Relaxed structures: CrTi2NbN4

In CrTi2NbN4, every Cr atom was replaced by Al, Zr, Mo or Ru. Each began in the structure of CrTi2NbN4, and the atoms and the lattice relaxed within its symmetry.

AlTi2NbN4 (R3m), relaxed in PBEsol (VASP):
{"group": "R3m", "cell": {"a": 2.944, "c": 29.992}, "sites": [["Al", "3a", 0, 0, 0.6275], ["N", "3a", 0, 0, 0.2567], ["N", "3a", 0, 0, 0.496], ["N", "3a", 0, 0, 0.7486], ["N", "3a", 0, 0, 0.9985], ["Nb", "3a", 0, 0, 0.8747], ["Ti", "3a", 0, 0, 0.1223], ["Ti", "3a", 0, 0, 0.3758]]}

ZrTi2NbN4 (R3m), relaxed in r2SCAN (VASP):
{"group": "R3m", "cell": {"a": 3.087, "c": 30.42}, "sites": [["N", "3a", 0, 0, 0.2491], ["N", "3a", 0, 0, 0.5048], ["N", "3a", 0, 0, 0.7517], ["N", "3a", 0, 0, 0.9947], ["Nb", "3a", 0, 0, 0.1281], ["Ti", "3a", 0, 0, 0.6226], ["Ti", "3a", 0, 0, 0.8759], ["Zr", "3a", 0, 0, 0.3732]]}

MoTi2NbN4 (R3m), unstable to distortion according to a learned potential, relaxed in PBEsol (VASP):
{"group": "R3m", "cell": {"a": 2.989, "c": 30.201}, "sites": [["Mo", "3a", 0, 0, 0.6283], ["N", "3a", 0, 0, 0.0036], ["N", "3a", 0, 0, 0.2507], ["N", "3a", 0, 0, 0.4958], ["N", "3a", 0, 0, 0.7494], ["Nb", "3a", 0, 0, 0.8724], ["Ti", "3a", 0, 0, 0.1239], ["Ti", "3a", 0, 0, 0.376]]}

RuTi2NbN4 (R3m), relaxed in PBEsol (VASP):
{"group": "R3m", "cell": {"a": 3.073, "c": 28.673}, "sites": [["N", "3a", 0, 0, 0.2508], ["N", "3a", 0, 0, 0.4969], ["N", "3a", 0, 0, 0.7471], ["N", "3a", 0, 0, 0.9983], ["Nb", "3a", 0, 0, 0.8737], ["Ru", "3a", 0, 0, 0.6341], ["Ti", "3a", 0, 0, 0.1263], ["Ti", "3a", 0, 0, 0.3729]]}

AlTi2NbN4 (R3m), held on the lattice of CrTi2NbN4, relaxed in r2SCAN (VASP):
{"group": "R3m", "cell": {"a": 3.01, "c": 29.682}, "sites": [["Al", "3a", 0, 0, 0.6273], ["N", "3a", 0, 0, 0.2569], ["N", "3a", 0, 0, 0.4961], ["N", "3a", 0, 0, 0.7485], ["N", "3a", 0, 0, 0.9982], ["Nb", "3a", 0, 0, 0.8745], ["Ti", "3a", 0, 0, 0.1229], ["Ti", "3a", 0, 0, 0.3756]]}

AlTi2NbN4 (R3m), held on the lattice of CrTi2NbN4, relaxed in PBEsol (VASP):
{"group": "R3m", "cell": {"a": 3.001, "c": 28.887}, "sites": [["Al", "3a", 0, 0, 0.3726], ["N", "3a", 0, 0, 0.0018], ["N", "3a", 0, 0, 0.2512], ["N", "3a", 0, 0, 0.5036], ["N", "3a", 0, 0, 0.744], ["Nb", "3a", 0, 0, 0.1258], ["Ti", "3a", 0, 0, 0.6241], ["Ti", "3a", 0, 0, 0.877]]}
